Relaxed structures: TiAu3

In TiAu3, a fraction x of the Au atoms was replaced by Ag. Every composition used one cell of 8 atoms with 6 of these sites, and the atoms and the lattice relaxed.

TiAu3 (Fmmm), relaxed in r2SCAN (our DFT code):
{"group": "Fmmm", "cell": {"a": 5.99, "b": 5.999, "c": 7.554}, "sites": [["Au", "4b", 0, 0, 0.5], ["Au", "8f", 0.25, 0.25, 0.25], ["Ti", "4a", 0, 0, 0]]}

TiAu3 (Fmmm), relaxed in PBEsol (our DFT code):
{"group": "Fmmm", "cell": {"a": 5.931, "b": 5.935, "c": 7.527}, "sites": [["Au", "4b", 0, 0, 0.5], ["Au", "8f", 0.25, 0.25, 0.25], ["Ti", "4a", 0, 0, 0]]}

TiAu3 (Fmmm), relaxed in BEEF-vdW (VASP):
{"group": "Fmmm", "cell": {"a": 6.091, "b": 6.096, "c": 7.672}, "sites": [["Au", "4b", 0, 0, 0.5], ["Au", "8f", 0.25, 0.25, 0.25], ["Ti", "4a", 0, 0, 0]]}

Ti2AgAu5 (Cmmm), relaxed in PBEsol (our DFT code):
{"group": "Cmmm", "cell": {"a": 6.01, "b": 7.337, "c": 6.002}, "sites": [["Ag", "2b", 0, 0.5, 0], ["Au", "2d", 0, 0, 0.5], ["Au", "8m", 0.25, 0.25, 0.2473], ["Ti", "2a", 0, 0, 0], ["Ti", "2c", 0, 0.5, 0.5]]}

Ti2AgAu5 (Cmmm), relaxed in HSE06 (our DFT code):
{"group": "Cmmm", "cell": {"a": 6.193, "b": 7.107, "c": 6.161}, "sites": [["Ag", "2b", 0, 0.5, 0], ["Au", "2d", 0, 0, 0.5], ["Au", "8m", 0.25, 0.25, 0.2472], ["Ti", "2a", 0, 0, 0], ["Ti", "2c", 0, 0.5, 0.5]]}

TiAg2Au (Fmmm), spin-polarized, relaxed in r2SCAN (our DFT code):
{"group": "Fmmm", "cell": {"a": 5.634, "b": 5.637, "c": 8.627}, "sites": [["Ag", "8f", 0.25, 0.25, 0.25], ["Au", "4b", 0, 0, 0.5], ["Ti", "4a", 0, 0, 0]]}

TiAg2Au (started in Fmmm), spin-polarized, relaxed in PBEsol (our DFT code) (doubtful: it relaxed to a cell whose proportions differ from the given one's by over 8%):
{"group": "I4/mmm", "cell": {"a": 4.053, "c": 7.987}, "sites": [["Ag", "4d", 0, 0.5, 0.25], ["Au", "2b", 0, 0, 0.5], ["Ti", "2a", 0, 0, 0]]}

TiAg2Au (Fmmm), spin-polarized, relaxed in BEEF-vdW (VASP):
{"group": "Fmmm", "cell": {"a": 5.831, "b": 5.833, "c": 8.411}, "sites": [["Ag", "8f", 0.25, 0.25, 0.25], ["Au", "4b", 0, 0, 0.5], ["Ti", "4a", 0, 0, 0]]}

TiAg2Au (Fmmm), spin-polarized, relaxed in HSE03 (our DFT code) (doubtful):
{"group": "Fmmm", "cell": {"a": 5.624, "b": 5.628, "c": 8.94}, "sites": [["Ag", "8f", 0.25, 0.25, 0.25], ["Au", "4b", 0, 0, 0.5], ["Ti", "4a", 0, 0, 0]]}

TiAg2Au (Fmmm), spin-polarized, relaxed in HSE06 (our DFT code) (doubtful):
{"group": "Fmmm", "cell": {"a": 5.618, "b": 5.62, "c": 8.951}, "sites": [["Ag", "8f", 0.25, 0.25, 0.25], ["Au", "4b", 0, 0, 0.5], ["Ti", "4a", 0, 0, 0]]}

Ti2Ag5Au (Cmmm), spin-polarized, relaxed in PBEsol (our DFT code):
{"group": "Cmmm", "cell": {"a": 5.798, "b": 7.817, "c": 5.799}, "sites": [["Ag", "2b", 0, 0.5, 0], ["Ag", "8m", 0.25, 0.25, 0.248], ["Au", "2d", 0, 0, 0.5], ["Ti", "2a", 0, 0, 0], ["Ti", "2c", 0, 0.5, 0.5]]}

Ti2Ag5Au (Cmmm), spin-polarized, relaxed in HSE06 (our DFT code) (doubtful):
{"group": "Cmmm", "cell": {"a": 5.788, "b": 8.483, "c": 5.767}, "sites": [["Ag", "2b", 0, 0.5, 0], ["Ag", "8m", 0.25, 0.25, 0.25], ["Au", "2d", 0, 0, 0.5], ["Ti", "2a", 0, 0, 0], ["Ti", "2c", 0, 0.5, 0.5]]}

TiAg3 (started in I4/mmm), spin-polarized, relaxed in BEEF-vdW (VASP):
{"group": "Fmmm", "cell": {"a": 6.046, "b": 6.049, "c": 7.875}, "sites": [["Ag", "4b", 0, 0, 0.5], ["Ag", "8f", 0.25, 0.25, 0.25], ["Ti", "4a", 0, 0, 0]]}
